Relaxed structures from a DFT study of Sb on Ga's site in GaP (F-43m)

They can include metastable forms and reference structures, such as a clean host or a free molecule. Learned potentials proposed many of the starting structures, and made any amorphous part.

A periodic cell (Ga26P27Sb, charge -3, atomic moments summing to 0.5 μB), relaxed in DD-RSH-CAM:
54
Lattice="-8.178 0 8.178 0 8.178 8.178 -8.178 8.178 0" pbc="T T T"
Ga -8.197 5.607 2.599
Ga -2.816 0.183 2.802
P -6.796 6.854 4.039
P -4.086 4.115 4.066
P -9.501 9.621 4.072
Ga -2.713 2.752 5.449
Ga -5.467 5.482 5.437
Ga -8.174 8.183 5.408
P -6.796 4.066 6.782
P -9.534 6.811 6.773
P -4.066 6.845 6.773
P -6.797 9.546 6.783
P -12.27 9.561 6.788
P -9.528 12.281 6.788
Ga -8.149 5.447 8.133
Ga -10.903 8.187 8.137
Ga -8.166 10.914 8.143
Ga -2.606 5.606 8.16
Ga -5.425 8.179 8.156
Ga -13.662 10.856 8.223
Sb -8.595 15.372 8.545
P -15.116 9.455 9.371
P -12.255 12.247 9.432
P -9.531 4.11 9.516
P -12.284 6.833 9.501
P -6.789 6.81 9.52
P -9.528 9.541 9.511
P -4.099 9.619 9.493
P -6.817 12.291 9.504
P -10.455 14.44 10.427
Ga -8.096 2.711 10.802
Ga -13.683 8.279 10.811
Ga -10.9 5.491 10.877
Ga -8.157 8.185 10.888
Ga -5.477 10.942 10.871
Ga -10.897 10.95 10.876
Ga -13.55 13.612 10.855
P -12.237 9.536 12.222
P -9.444 12.226 12.247
P -14.962 12.259 12.205
P -9.522 6.828 12.265
P -6.801 9.555 12.253
P -12.313 15.01 12.306
Ga -10.866 13.605 13.538
Ga -5.479 8.169 13.65
Ga -13.596 10.906 13.581
Ga -16.298 13.616 13.6
Ga -10.837 8.267 13.663
Ga -8.223 10.843 13.657
P -12.221 12.256 14.952
P -14.986 15.004 14.96
P -9.397 9.439 15.109
Ga -10.823 10.883 16.272
Ga -13.619 13.622 16.276

A periodic cell (Ga26P27Sb, charge -2, atomic moments summing to 1 μB), relaxed in DD-RSH-CAM:
54
Lattice="-8.178 0 8.178 0 8.178 8.178 -8.178 8.178 0" pbc="T T T"
Ga -2.785 0.129 2.752
P -6.813 6.849 4.048
P -4.083 4.12 4.063
P -9.514 9.599 4.066
Ga -2.703 2.77 5.444
Ga -5.458 5.484 5.43
Ga -8.182 8.19 5.421
P -6.794 4.082 6.779
P -9.537 6.815 6.782
P -4.072 6.845 6.787
P -12.251 9.565 6.771
P -6.806 9.555 6.787
P -9.505 12.317 6.793
Ga -8.154 5.452 8.138
Ga -2.714 5.482 8.149
Ga -10.9 8.198 8.139
Ga -5.44 8.188 8.161
Ga -13.657 10.849 8.17
Ga -8.172 10.922 8.154
Sb -8.552 15.671 8.588
P -15.074 9.482 9.418
P -9.531 4.11 9.514
P -12.271 6.841 9.504
P -6.796 6.814 9.521
P -9.532 9.552 9.517
P -4.094 9.606 9.492
P -12.299 12.212 9.466
P -6.812 12.314 9.487
P -10.331 14.409 10.28
Ga -8.124 2.721 10.828
Ga -13.662 8.245 10.836
Ga -10.895 5.488 10.875
Ga -8.154 8.197 10.883
Ga -10.9 10.939 10.887
Ga -5.47 10.95 10.865
Ga -13.573 13.62 10.866
Ga -8.178 13.677 10.851
P -12.251 9.538 12.238
P -6.787 9.561 12.241
P -14.973 12.272 12.223
P -9.521 6.838 12.251
P -9.473 12.212 12.284
P -12.288 15.012 12.272
Ga -10.85 8.239 13.646
Ga -5.444 8.168 13.613
Ga -8.182 10.846 13.647
Ga -13.606 10.917 13.593
Ga -10.88 13.618 13.558
Ga -16.286 13.671 13.607
P -12.236 12.273 14.959
P -14.976 15.074 14.958
P -9.43 9.468 15.068
Ga -10.842 10.895 16.286
Ga -13.626 13.671 16.269
